Relaxed structures: La2O3

In La2O3, a fraction x of the La atoms was replaced by Sc. Every composition used one cell of 10 atoms with 4 of these sites, and the atoms and the lattice relaxed.

La2O3 (R-3c), relaxed in r2SCAN (VASP):
{"group": "R-3c", "cell": {"a": 6.244, "c": 15.609}, "sites": [["La", "12c", 0, 0, 0.1374], ["O", "18e", 0, 0.2857, 0.75]]}

La2O3 (R-3c), relaxed in PBEsol (Quantum ESPRESSO):
{"group": "R-3c", "cell": {"a": 6.21, "c": 15.448}, "sites": [["La", "12c", 0, 0, 0.1372], ["O", "18e", 0, 0.2842, 0.25]]}

La2O3 (R-3c), relaxed in LDA (VASP):
{"group": "R-3c", "cell": {"a": 6.173, "c": 15.151}, "sites": [["La", "12c", 0, 0, 0.136], ["O", "18e", 0, 0.2825, 0.75]]}

La2O3 (R-3c), relaxed in revTPSS (VASP):
{"group": "R-3c", "cell": {"a": 6.253, "c": 15.532}, "sites": [["La", "12c", 0, 0, 0.1371], ["O", "18e", 0, 0.2842, 0.75]]}

La2O3 (R-3c), relaxed in AM05 (SIESTA):
{"group": "R-3c", "cell": {"a": 6.221, "c": 15.581}, "sites": [["La", "12c", 0, 0, 0.1375], ["O", "18e", 0, 0.283, 0.25]]}

La3ScO6 (R3), relaxed in r2SCAN (VASP):
{"group": "R3", "cell": {"a": 6.016, "c": 15.035}, "sites": [["La", "3a", 0, 0, 0.1295], ["La", "3a", 0, 0, 0.6321], ["La", "3a", 0, 0, 0.862], ["O", "9b", 0.0537, 0.7147, 0.4175], ["O", "9b", 0.0688, 0.3862, 0.9238], ["Sc", "3a", 0, 0, 0.3526]]}

La3ScO6 (R3), relaxed in HSE06 (VASP):
{"group": "R3", "cell": {"a": 5.991, "c": 15.139}, "sites": [["La", "3a", 0, 0, 0.1383], ["La", "3a", 0, 0, 0.3659], ["La", "3a", 0, 0, 0.8693], ["O", "9b", 0.0063, 0.6202, 0.9164], ["O", "9b", 0.0159, 0.2812, 0.7431], ["Sc", "3a", 0, 0, 0.648]]}

LaScO3 (R3c), relaxed in r2SCAN (VASP):
{"group": "R3c", "cell": {"a": 5.769, "c": 13.972}, "sites": [["La", "6a", 0, 0, 0.1113], ["O", "18b", 0.0801, 0.342, 0.4288], ["Sc", "6a", 0, 0, 0.3522]]}

LaScO3 (R3c), relaxed in LDA (VASP):
{"group": "R3c", "cell": {"a": 5.691, "c": 13.701}, "sites": [["La", "6a", 0, 0, 0.1121], ["O", "18b", 0.0819, 0.3435, 0.4284], ["Sc", "6a", 0, 0, 0.3529]]}

LaScO3 (R3c), relaxed in revTPSS (VASP):
{"group": "R3c", "cell": {"a": 5.782, "c": 13.974}, "sites": [["La", "6a", 0, 0, 0.1121], ["O", "18b", 0.0807, 0.3432, 0.4285], ["Sc", "6a", 0, 0, 0.3525]]}

LaScO3 (R3c), relaxed in MN15 (VASP):
{"group": "R3c", "cell": {"a": 5.748, "c": 13.81}, "sites": [["La", "6a", 0, 0, 0.1026], ["O", "18b", 0.0799, 0.3354, 0.4323], ["Sc", "6a", 0, 0, 0.3505]]}

LaScO3 (R3c), relaxed in HSE06 (VASP):
{"group": "R3c", "cell": {"a": 5.751, "c": 14.047}, "sites": [["La", "6a", 0, 0, 0.1156], ["O", "18b", 0.081, 0.3447, 0.4273], ["Sc", "6a", 0, 0, 0.3527]]}

LaScO3 (R3c), relaxed in AM05 (SIESTA):
{"group": "R3c", "cell": {"a": 5.739, "c": 13.825}, "sites": [["La", "6a", 0, 0, 0.1099], ["O", "18b", 0.083, 0.3417, 0.4292], ["Sc", "6a", 0, 0, 0.3524]]}

LaSc3O6 (R3), relaxed in r2SCAN (VASP):
{"group": "R3", "cell": {"a": 5.552, "c": 14.37}, "sites": [["La", "3a", 0, 0, 0.1176], ["O", "9b", 0.0297, 0.6844, 0.9249], ["O", "9b", 0.0893, 0.3594, 0.4188], ["Sc", "3a", 0, 0, 0.3482], ["Sc", "3a", 0, 0, 0.6454], ["Sc", "3a", 0, 0, 0.8577]]}

LaSc3O6 (R3), relaxed in PBEsol (Quantum ESPRESSO):
{"group": "R3", "cell": {"a": 5.513, "c": 14.239}, "sites": [["La", "3a", 0, 0, 0.8822], ["O", "9b", 0.0129, 0.6495, 0.4088], ["O", "9b", 0.0261, 0.4244, 0.9143], ["Sc", "3a", 0, 0, 0.1421], ["Sc", "3a", 0, 0, 0.3547], ["Sc", "3a", 0, 0, 0.6516]]}

LaSc3O6 (R3), relaxed in HSE06 (VASP):
{"group": "R3", "cell": {"a": 5.54, "c": 14.373}, "sites": [["La", "3a", 0, 0, 0.8811], ["O", "9b", 0.0125, 0.6492, 0.4087], ["O", "9b", 0.0266, 0.4217, 0.9148], ["Sc", "3a", 0, 0, 0.1424], ["Sc", "3a", 0, 0, 0.3541], ["Sc", "3a", 0, 0, 0.6517]]}

Sc2O3 (R-3c), relaxed in r2SCAN (VASP):
{"group": "R-3c", "cell": {"a": 5.349, "c": 14.269}, "sites": [["O", "18e", 0, 0.2991, 0.25], ["Sc", "12c", 0, 0, 0.1442]]}

Sc2O3 (R-3c), relaxed in LDA (VASP):
{"group": "R-3c", "cell": {"a": 5.278, "c": 14.006}, "sites": [["O", "18e", 0, 0.2981, 0.75], ["Sc", "12c", 0, 0, 0.1438]]}

Sc2O3 (R-3c), relaxed in revTPSS (VASP):
{"group": "R-3c", "cell": {"a": 5.377, "c": 14.267}, "sites": [["O", "18e", 0, 0.2979, 0.75], ["Sc", "12c", 0, 0, 0.144]]}

Sc2O3 (R-3c), relaxed in r2SCAN-L (VASP):
{"group": "R-3c", "cell": {"a": 5.338, "c": 14.25}, "sites": [["O", "18e", 0, 0.2992, 0.25], ["Sc", "12c", 0, 0, 0.1442]]}

Sc2O3 (R-3c), relaxed in MN15 (VASP):
{"group": "R-3c", "cell": {"a": 5.338, "c": 14.172}, "sites": [["O", "18e", 0, 0.2983, 0.25], ["Sc", "12c", 0, 0, 0.1439]]}

Sc2O3 (R-3c), relaxed in HSE06 (VASP):
{"group": "R-3c", "cell": {"a": 5.338, "c": 14.246}, "sites": [["O", "18e", 0, 0.2989, 0.75], ["Sc", "12c", 0, 0, 0.1443]]}

Sc2O3 (R-3c), relaxed in AM05 (SIESTA):
{"group": "R-3c", "cell": {"a": 5.326, "c": 14.12}, "sites": [["O", "18e", 0, 0.2982, 0.25], ["Sc", "12c", 0, 0, 0.1433]]}
